Relaxed structures: NbC

Biaxial strain was applied to NbC in the (001) plane. Positive strain is tensile. The atoms and the rest of the lattice relaxed, so that the only stress is the imposed one.

NbC (Fm-3m), relaxed in revPBE (Quantum ESPRESSO):
{"group": "Fm-3m", "cell": {"a": 4.492}, "sites": [["C", "4b", 0, 0, 0.5], ["Nb", "4a", 0, 0, 0]]}

NbC (Fm-3m), -1.6% biaxial strain in the (001) plane, relaxed in PBEsol (our DFT code):
{"group": "I4/mmm", "cell": {"a": 3.096, "c": 4.479}, "sites": [["C", "2b", 0, 0, 0.5], ["Nb", "2a", 0, 0, 0]]}

NbC (Fm-3m), -1.6% biaxial strain in the (001) plane, relaxed in revPBE (Quantum ESPRESSO):
{"group": "I4/mmm", "cell": {"a": 3.126, "c": 4.524}, "sites": [["C", "2b", 0, 0, 0.5], ["Nb", "2a", 0, 0, 0]]}

NbC (Fm-3m), -1.6% biaxial strain in the (001) plane, relaxed in r2SCAN (our DFT code):
{"group": "I4/mmm", "cell": {"a": 3.118, "c": 4.516}, "sites": [["C", "2b", 0, 0, 0.5], ["Nb", "2a", 0, 0, 0]]}

NbC (Fm-3m), -0.8% biaxial strain in the (001) plane, relaxed in PBEsol (our DFT code):
{"group": "I4/mmm", "cell": {"a": 3.121, "c": 4.465}, "sites": [["C", "2b", 0, 0, 0.5], ["Nb", "2a", 0, 0, 0]]}

NbC (Fm-3m), -0.8% biaxial strain in the (001) plane, relaxed in revPBE (Quantum ESPRESSO):
{"group": "I4/mmm", "cell": {"a": 3.151, "c": 4.509}, "sites": [["C", "2b", 0, 0, 0.5], ["Nb", "2a", 0, 0, 0]]}

NbC (Fm-3m), -0.8% biaxial strain in the (001) plane, relaxed in r2SCAN (our DFT code):
{"group": "I4/mmm", "cell": {"a": 3.144, "c": 4.5}, "sites": [["C", "2b", 0, 0, 0.5], ["Nb", "2a", 0, 0, 0]]}

NbC (Fm-3m), +0.8% biaxial strain in the (001) plane, relaxed in revPBE (Quantum ESPRESSO):
{"group": "I4/mmm", "cell": {"a": 3.202, "c": 4.476}, "sites": [["C", "2b", 0, 0, 0.5], ["Nb", "2a", 0, 0, 0]]}

NbC (Fm-3m), +0.8% biaxial strain in the (001) plane, relaxed in r2SCAN (our DFT code):
{"group": "I4/mmm", "cell": {"a": 3.194, "c": 4.464}, "sites": [["C", "2b", 0, 0, 0.5], ["Nb", "2a", 0, 0, 0]]}

NbC (Fm-3m), +1.6% biaxial strain in the (001) plane, relaxed in revPBE (Quantum ESPRESSO):
{"group": "I4/mmm", "cell": {"a": 3.227, "c": 4.462}, "sites": [["C", "2b", 0, 0, 0.5], ["Nb", "2a", 0, 0, 0]]}

NbC (Fm-3m), +1.6% biaxial strain in the (001) plane, relaxed in r2SCAN (our DFT code):
{"group": "I4/mmm", "cell": {"a": 3.22, "c": 4.449}, "sites": [["C", "2b", 0, 0, 0.5], ["Nb", "2a", 0, 0, 0]]}

NbC (Fm-3m), +1.6% biaxial strain in the (001) plane, other dimensions held, relaxed in PBEsol (our DFT code):
{"group": "I4/mmm", "cell": {"a": 3.197, "c": 4.45}, "sites": [["C", "2b", 0, 0, 0.5], ["Nb", "2a", 0, 0, 0]]}

NbC (Fm-3m), +1.6% biaxial strain in the (001) plane, other dimensions held, relaxed in revPBE (Quantum ESPRESSO):
{"group": "I4/mmm", "cell": {"a": 3.227, "c": 4.492}, "sites": [["C", "2b", 0, 0, 0.5], ["Nb", "2a", 0, 0, 0]]}

NbC (Fm-3m), +1.6% biaxial strain in the (001) plane, other dimensions held, relaxed in r2SCAN (our DFT code):
{"group": "I4/mmm", "cell": {"a": 3.22, "c": 4.482}, "sites": [["C", "2b", 0, 0, 0.5], ["Nb", "2a", 0, 0, 0]]}
